Computed properties of Sc6In2O (Fm-3m)

Sc6In2O was derived from Sc6Al2O (Fm-3m) by replacing Al by In.

Method
Our DFT code relaxed the cell in r2SCAN, with our DFT code's soft PAW datasets, plane waves to 500 eV, Gaussian smearing of 0.1 eV. A copy was also relaxed with PBEsol (our DFT code).

Computing times, on virtual CPUs of a shared AMD EPYC server
Method | k-points | One run
r2SCAN (our DFT code) | 6×6×6 | 23 s on 1 CPU
PBEsol (our DFT code) | 6×6×6 | 16 s on 1 CPU
TM (VASP) | 6×6×6 | not given
rSCAN (GPAW) | 6×6×6 | not given
HSE06 (our DFT code) | 6×6×6 | 50 s on 6 CPUs
HSEsol (our DFT code) | 6×6×6 | 52 s on 6 CPUs
One run is the wall time to compute the 9-atom cell from scratch, at fixed geometry with those k-points, plus any analysis of its bands, orbitals and charges, which differs between methods.

The resistivity is only the part that phonons cause in a perfect, ordered crystal, by the Boltzmann equation with harmonic phonons and no thermal expansion. In tests, half of 74 compounds measured 1.1 to 2 times r2SCAN's value, or 1.2 to 2.1 times PBEsol's, in part from their defects. A quarter measured more, carbides often several times as much, and a few about a third less than was computed. Oxides are less sure: in IrO₂, both functionals give only about a quarter of a clean crystal's value. With a mean free path under about 3 nm a real metal's resistivity begins to saturate. That is left out, and may be why PBEsol puts titanium's and vanadium's about 25% high. Vanadium's is 60% high in r2SCAN, which makes its coupling too strong.

Structure
The crystal is cubic (Fm-3m). Its primitive cell in JSON:
{"lattice_angstrom": [[0.0, 4.4871, 4.4871], [4.4871, 0.0, 4.4871], [4.4871, 4.4871, 0.0]], "species": ["O", "In", "In", "Sc", "Sc", "Sc", "Sc", "Sc", "Sc"], "fractional": [[0.0, 0.0, 0.0], [0.25, 0.25, 0.25], [0.75, 0.75, 0.75], [0.7532, 0.2468, 0.2468], [0.2468, 0.7532, 0.7532], [0.2468, 0.7532, 0.2468], [0.7532, 0.2468, 0.7532], [0.2468, 0.2468, 0.7532], [0.7532, 0.7532, 0.2468]]}

Stability
At 0 K, r2SCAN finds no imaginary vibration in a supercell of 72 atoms.

Properties
Formation energy (eV/atom): r2SCAN gives −1.050, PBEsol gives −1.009
Volume per atom (Å³): r2SCAN gives 20.08, PBEsol gives 19.44
Resistivity from phonons at 300 K (mean over directions), in μΩ cm: r2SCAN gives 64.4, PBEsol gives 48.8
Bulk modulus (GPa): PBEsol gives 83

It has no band gap in r2SCAN, and the states at the Fermi level are mainly Sc d. It has none in HSE06 or HSEsol either.